Relaxed structures: MgPbSSe

In MgPbSSe, every Mg atom was replaced by Zn or Cd. Each began in the structure of MgPbSSe, and the atoms and the lattice relaxed within its symmetry.

ZnPbSSe (R3m), unstable to distortion according to a learned potential, relaxed in LDA (GPAW):
{"group": "R3m", "cell": {"a": 3.837, "c": 19.878}, "sites": [["Pb", "3a", 0, 0, 0.9992], ["S", "3a", 0, 0, 0.7719], ["Se", "3a", 0, 0, 0.2403], ["Zn", "3a", 0, 0, 0.4887]]}

CdPbSSe (R3m), relaxed in PBEsol (VASP):
{"group": "R3m", "cell": {"a": 4.076, "c": 19.92}, "sites": [["Cd", "3a", 0, 0, 0.4958], ["Pb", "3a", 0, 0, 0.0027], ["S", "3a", 0, 0, 0.7594], ["Se", "3a", 0, 0, 0.242]]}

CdPbSSe (R3m), held on the lattice of MgPbSSe, relaxed in PBEsol (VASP):
{"group": "R3m", "cell": {"a": 3.984, "c": 19.992}, "sites": [["Cd", "3a", 0, 0, 0.4957], ["Pb", "3a", 0, 0, 0.0027], ["S", "3a", 0, 0, 0.7595], ["Se", "3a", 0, 0, 0.2421]]}

CdPbSSe (R3m), held on the lattice of MgPbSSe, relaxed in LDA (GPAW):
{"group": "R3m", "cell": {"a": 3.943, "c": 19.781}, "sites": [["Cd", "3a", 0, 0, 0.4956], ["Pb", "3a", 0, 0, 0.0026], ["S", "3a", 0, 0, 0.76], ["Se", "3a", 0, 0, 0.2418]]}
